Relaxed structures: RhIn

Biaxial strain was applied to RhIn in the (001) plane. Positive strain is tensile. The atoms and the rest of the lattice relaxed, so that the only stress is the imposed one.

RhIn (Pm-3m), relaxed in SG4 (VASP):
{"group": "Pm-3m", "cell": {"a": 3.19}, "sites": [["In", "1b", 0.5, 0.5, 0.5], ["Rh", "1a", 0, 0, 0]]}

RhIn (Pm-3m), relaxed in WC (GPAW):
{"group": "Pm-3m", "cell": {"a": 3.201}, "sites": [["In", "1b", 0.5, 0.5, 0.5], ["Rh", "1a", 0, 0, 0]]}

RhIn (Pm-3m), -1.5% biaxial strain in the (001) plane, relaxed in r2SCAN (VASP):
{"group": "P4/mmm", "cell": {"a": 3.161, "c": 3.315}, "sites": [["In", "1d", 0.5, 0.5, 0.5], ["Rh", "1a", 0, 0, 0]]}

RhIn (Pm-3m), -1.5% biaxial strain in the (001) plane, relaxed in PBEsol (VASP):
{"group": "P4/mmm", "cell": {"a": 3.142, "c": 3.298}, "sites": [["In", "1d", 0.5, 0.5, 0.5], ["Rh", "1a", 0, 0, 0]]}

RhIn (Pm-3m), -1.5% biaxial strain in the (001) plane, relaxed in SG4 (VASP):
{"group": "P4/mmm", "cell": {"a": 3.142, "c": 3.297}, "sites": [["In", "1d", 0.5, 0.5, 0.5], ["Rh", "1a", 0, 0, 0]]}

RhIn (Pm-3m), -1.5% biaxial strain in the (001) plane, relaxed in WC (GPAW):
{"group": "P4/mmm", "cell": {"a": 3.153, "c": 3.307}, "sites": [["In", "1d", 0.5, 0.5, 0.5], ["Rh", "1a", 0, 0, 0]]}

RhIn (Pm-3m), +1.5% biaxial strain in the (001) plane, relaxed in r2SCAN (VASP):
{"group": "P4/mmm", "cell": {"a": 3.258, "c": 3.14}, "sites": [["In", "1d", 0.5, 0.5, 0.5], ["Rh", "1a", 0, 0, 0]]}

RhIn (Pm-3m), +1.5% biaxial strain in the (001) plane, relaxed in PBEsol (VASP):
{"group": "P4/mmm", "cell": {"a": 3.238, "c": 3.118}, "sites": [["In", "1d", 0.5, 0.5, 0.5], ["Rh", "1a", 0, 0, 0]]}

RhIn (Pm-3m), +1.5% biaxial strain in the (001) plane, relaxed in SG4 (VASP):
{"group": "P4/mmm", "cell": {"a": 3.238, "c": 3.119}, "sites": [["In", "1d", 0.5, 0.5, 0.5], ["Rh", "1a", 0, 0, 0]]}

RhIn (Pm-3m), +1.5% biaxial strain in the (001) plane, relaxed in WC (GPAW):
{"group": "P4/mmm", "cell": {"a": 3.249, "c": 3.128}, "sites": [["In", "1d", 0.5, 0.5, 0.5], ["Rh", "1a", 0, 0, 0]]}

RhIn (Pm-3m), +3% biaxial strain in the (001) plane, relaxed in r2SCAN (VASP):
{"group": "P4/mmm", "cell": {"a": 3.306, "c": 3.097}, "sites": [["In", "1d", 0.5, 0.5, 0.5], ["Rh", "1a", 0, 0, 0]]}

RhIn (Pm-3m), +3% biaxial strain in the (001) plane, relaxed in PBEsol (VASP):
{"group": "P4/mmm", "cell": {"a": 3.286, "c": 3.073}, "sites": [["In", "1d", 0.5, 0.5, 0.5], ["Rh", "1a", 0, 0, 0]]}

RhIn (Pm-3m), +3% biaxial strain in the (001) plane, relaxed in SG4 (VASP):
{"group": "P4/mmm", "cell": {"a": 3.286, "c": 3.075}, "sites": [["In", "1d", 0.5, 0.5, 0.5], ["Rh", "1a", 0, 0, 0]]}

RhIn (Pm-3m), +3% biaxial strain in the (001) plane, relaxed in WC (GPAW):
{"group": "P4/mmm", "cell": {"a": 3.297, "c": 3.081}, "sites": [["In", "1d", 0.5, 0.5, 0.5], ["Rh", "1a", 0, 0, 0]]}

RhIn (Pm-3m), +3% biaxial strain in the (001) plane, other dimensions held, relaxed in r2SCAN (VASP):
{"group": "P4/mmm", "cell": {"a": 3.306, "c": 3.209}, "sites": [["In", "1d", 0.5, 0.5, 0.5], ["Rh", "1a", 0, 0, 0]]}

RhIn (Pm-3m), +3% biaxial strain in the (001) plane, other dimensions held, relaxed in PBEsol (VASP):
{"group": "P4/mmm", "cell": {"a": 3.286, "c": 3.19}, "sites": [["In", "1d", 0.5, 0.5, 0.5], ["Rh", "1a", 0, 0, 0]]}

RhIn (Pm-3m), +3% biaxial strain in the (001) plane, other dimensions held, relaxed in SG4 (VASP):
{"group": "P4/mmm", "cell": {"a": 3.286, "c": 3.19}, "sites": [["In", "1d", 0.5, 0.5, 0.5], ["Rh", "1a", 0, 0, 0]]}

RhIn (Pm-3m), +3% biaxial strain in the (001) plane, other dimensions held, relaxed in WC (GPAW):
{"group": "P4/mmm", "cell": {"a": 3.297, "c": 3.201}, "sites": [["In", "1d", 0.5, 0.5, 0.5], ["Rh", "1a", 0, 0, 0]]}
